Relaxed structures: Ag3SbTe4

In Ag3SbTe4, every Ag atom was replaced by Li, Na or Cu. Each began in the structure of Ag3SbTe4, and the atoms and the lattice relaxed within its symmetry.

Ag3SbTe4 (C2/m), relaxed in PBEsol (VASP):
{"group": "C2/m", "cell": {"a": 11.624, "b": 8.248, "c": 4.255, "beta": 90.7}, "sites": [["Ag", "2a", 0, 0, 0], ["Ag", "4f", 0.25, 0.25, 0.5], ["Sb", "2b", 0, 0.5, 0], ["Te", "4h", 0, 0.238, 0.5], ["Te", "4i", 0.243, 0, 0.9324]]}

Li3SbTe4 (Cmmm), unstable to distortion according to a learned potential, relaxed in PBEsol (VASP):
{"group": "Cmmm", "cell": {"a": 6.57, "b": 11.77, "c": 5.114}, "sites": [["Li", "2a", 0, 0, 0], ["Li", "4f", 0.25, 0.25, 0.5], ["Sb", "2b", 0, 0.5, 0], ["Te", "4h", 0.2429, 0, 0.5], ["Te", "4i", 0, 0.2435, 0]]}

Na3SbTe4 (Cmmm), unstable to distortion according to a learned potential, relaxed in PBEsol (VASP):
{"group": "Cmmm", "cell": {"a": 10.352, "b": 12.57, "c": 3.665}, "sites": [["Na", "2a", 0, 0, 0], ["Na", "4f", 0.25, 0.25, 0.5], ["Sb", "2b", 0, 0.5, 0], ["Te", "4h", 0.2268, 0.5, 0.5], ["Te", "4i", 0, 0.2561, 0]]}

Cu3SbTe4 (C2/m), unstable to distortion according to a learned potential, relaxed in PBEsol (VASP):
{"group": "C2/m", "cell": {"a": 11.088, "b": 8.007, "c": 4.122, "beta": 91.53}, "sites": [["Cu", "2a", 0, 0, 0], ["Cu", "4f", 0.25, 0.25, 0.5], ["Sb", "2b", 0, 0.5, 0], ["Te", "4h", 0, 0.2258, 0.5], ["Te", "4i", 0.2358, 0, 0.1097]]}

Na3SbTe4 (C2/m), held on the lattice of Ag3SbTe4, relaxed in r2SCAN (VASP):
{"group": "C2/m", "cell": {"a": 11.756, "b": 8.431, "c": 4.335, "beta": 90.78}, "sites": [["Na", "2a", 0, 0, 0], ["Na", "4f", 0.25, 0.25, 0.5], ["Sb", "2b", 0, 0.5, 0], ["Te", "4h", 0, 0.2551, 0.5], ["Te", "4i", 0.2447, 0.5, 0.0003]]}

Na3SbTe4 (C2/m), held on the lattice of Ag3SbTe4, relaxed in PBEsol (VASP):
{"group": "C2/m", "cell": {"a": 11.624, "b": 8.248, "c": 4.255, "beta": 90.7}, "sites": [["Na", "2a", 0, 0, 0], ["Na", "4f", 0.25, 0.25, 0.5], ["Sb", "2b", 0, 0.5, 0], ["Te", "4h", 0, 0.2514, 0.5], ["Te", "4i", 0.2472, 0.5, 0.9997]]}
